Relaxed structures: LiIO3

The amount of N in LiIO3 was varied, by putting it in place of one O atom in cells of 30 and 10 atoms. In each cell the atoms and the lattice relaxed.

N substituting for O in LiIO3 (P63), 5.56% N, spin-polarized, relaxed in PBEsol (VASP):
30
Lattice="-2.6591 4.699 5.0028 -2.6927 -4.7439 5.0256 5.3993 0.0067 5.0392" pbc="T T T"
Li 0.004 0.019 0.403
Li -0.009 -0.058 2.91
O -2.165 -3.125 4.2
O -1.627 -0.362 4.178
O 3.758 -0.385 4.236
O 0.498 1.604 4.16
O -1.543 3.481 4.191
O 1.093 -1.257 4.286
I -2.672 -1.584 5.069
I 2.697 -1.582 5.13
I 0.036 3.142 5.053
Li -0.019 0.077 5.398
N -0.536 -1.641 6.577
O -1.049 -4.507 6.748
O 1.666 0.402 6.694
O 4.317 1.237 6.728
O -1.084 1.252 6.692
O -3.18 3.074 6.71
I -0.037 -3.203 7.593
I -2.662 1.548 7.584
I 2.74 1.59 7.59
Li 0.105 -0.004 7.906
O -1.575 -0.443 9.148
O 1.158 -1.264 9.186
O 0.522 1.593 9.232
Li 0.047 -0.037 10.408
O -0.435 -1.623 11.727
O 1.664 0.358 11.743
O -1.101 1.199 11.71
Li 0.036 -0.023 12.949

N substituting for O in LiIO3 (P63), 16.7% N, spin-polarized, relaxed in PBEsol (VASP):
10
Lattice="-0.0348 0.0421 -4.9354 2.6357 -4.7736 0.0548 -2.7079 -4.8165 0.0183" pbc="T T T"
I -0.062 -6.342 -4.781
Li -0.107 -9.462 -4.497
N -0.577 -1.619 -3.391
O 1.525 -3.457 -3.251
O -1.088 -4.466 -3.228
I -0.074 -3.176 -2.363
Li -2.68 -4.824 -2.065
O 0.43 -7.924 -0.756
O 1.009 -5.204 -0.81
O -1.63 -6.07 -0.726
